Crystal record: TiTa2W2Mo4 (C2/m)

The starting structure is a calculated one from the Alexandria database (agm004557467).

How was it computed?
We optimised the atoms and lattice with plane-wave r2SCAN in our DFT code, keeping the symmetry. We then ran the hybrid HSE06 (our DFT code) on the result. For comparison we relaxed it with PBEsol (our DFT code) and the machine-learned potential PET-MAD-S 1.6.

Computing times, on virtual CPUs of a shared AMD EPYC server
Method | k-points | One run
r2SCAN (our DFT code) | 10×10×5 | 2.2 min on 2 CPUs
r2SCAN (VASP) | 10×10×5 | not given
PBEsol (our DFT code) | 10×10×5 | 1.7 min on 1 CPU
r2SCAN+SOC (our DFT code) | 10×10×5 | 2.5 min on 4 CPUs
HSE06 (our DFT code) | 10×10×5 | 1.8 min on 12 CPUs
PET-MAD-S 1.6 | n/a | under 1 s on 1 CPU
One run is the wall time to compute the 9-atom cell from scratch, at fixed geometry with those k-points, plus any analysis of its bands, orbitals and charges, which differs between methods.

HSE06 tends to make a metal's bands too wide and its moments too large, so a GGA is often nearer to measurement. The density of states is a broadened average over interpolated bands, and can be 20% or more from the value at the Fermi level itself.

Where are the atoms?
The crystal is monoclinic, C2/m (No. 12), with a = 13.580 Å, b = 3.177 Å, c = 7.099 Å, β = 108.3°. Its sites are Ti 2a (0, 0, 0); Mo 4i (0.2183, 0, 0.332), 4i (0.5590, 0, 0.332); Ta 4i (0.1092, 0, 0.666); W 4i (0.6709, 0, 0.005).

What does the calculation predict?
Property | r2SCAN | HSE06 | PBEsol | PET-MAD-S 1.6
Formation energy (eV/atom) | −0.139 | n/a | −0.143 | −0.135
Volume per atom (Å³) | 16.16 | n/a | 15.84 | 16.32
Bulk modulus (GPa) | n/a | n/a | 251 | 183
Density of states at E_F (states/eV per atom) | 0.54 | 0.47 | 0.54 | n/a
Shear modulus (GPa) | n/a | n/a | 109 | 84
Debye temperature from elasticity (K) | n/a | n/a | 377 | 332
Highest phonon at Γ (cm⁻¹) | n/a | n/a | 292 | 253

It has no band gap in r2SCAN. It has none in HSE06 either.

What is known of its stability?
At 0 K, PBEsol finds no imaginary vibration at the zone centre.